Relaxed structures: W2CuAl5

Biaxial strain was applied to W2CuAl5 in the (110) plane. Positive strain is tensile. The atoms and the rest of the lattice relaxed, so that the only stress is the imposed one.

W2CuAl5 (P4/mmm), -1.6% biaxial strain in the (110) plane, relaxed in PBE (Quantum ESPRESSO) (doubtful):
{"group": "Cmmm", "cell": {"a": 5.263, "b": 5.378, "c": 8.118}, "sites": [["Al", "2b", 0, 0.5, 0], ["Al", "8m", 0.25, 0.25, 0.2602], ["Cu", "2d", 0, 0, 0.5], ["W", "2a", 0, 0, 0], ["W", "2c", 0, 0.5, 0.5]]}

W2CuAl5 (P4/mmm), -0.8% biaxial strain in the (110) plane, relaxed in PBE (Quantum ESPRESSO) (doubtful):
{"group": "Cmmm", "cell": {"a": 5.306, "b": 5.363, "c": 8.184}, "sites": [["Al", "2b", 0, 0.5, 0], ["Al", "8m", 0.25, 0.25, 0.2604], ["Cu", "2d", 0, 0, 0.5], ["W", "2a", 0, 0, 0], ["W", "2c", 0, 0.5, 0.5]]}

W2CuAl5 (P4/mmm), +0.8% biaxial strain in the (110) plane, relaxed in PBE (Quantum ESPRESSO) (doubtful):
{"group": "Cmmm", "cell": {"a": 5.336, "b": 5.392, "c": 8.316}, "sites": [["Al", "2b", 0, 0.5, 0], ["Al", "8m", 0.25, 0.25, 0.261], ["Cu", "2d", 0, 0, 0.5], ["W", "2a", 0, 0, 0], ["W", "2c", 0, 0.5, 0.5]]}

W2CuAl5 (P4/mmm), +1.6% biaxial strain in the (110) plane, relaxed in PBE (Quantum ESPRESSO) (doubtful):
{"group": "Cmmm", "cell": {"a": 5.323, "b": 5.435, "c": 8.382}, "sites": [["Al", "2b", 0, 0.5, 0], ["Al", "8m", 0.25, 0.25, 0.2613], ["Cu", "2d", 0, 0, 0.5], ["W", "2a", 0, 0, 0], ["W", "2c", 0, 0.5, 0.5]]}

W2CuAl5 (P4/mmm), +1.6% biaxial strain in the (110) plane, other dimensions held, relaxed in PBE (Quantum ESPRESSO) (doubtful):
{"group": "Cmmm", "cell": {"a": 5.349, "b": 5.435, "c": 8.382}, "sites": [["Al", "2b", 0, 0.5, 0], ["Al", "8m", 0.25, 0.25, 0.2613], ["Cu", "2d", 0, 0, 0.5], ["W", "2a", 0, 0, 0], ["W", "2c", 0, 0.5, 0.5]]}
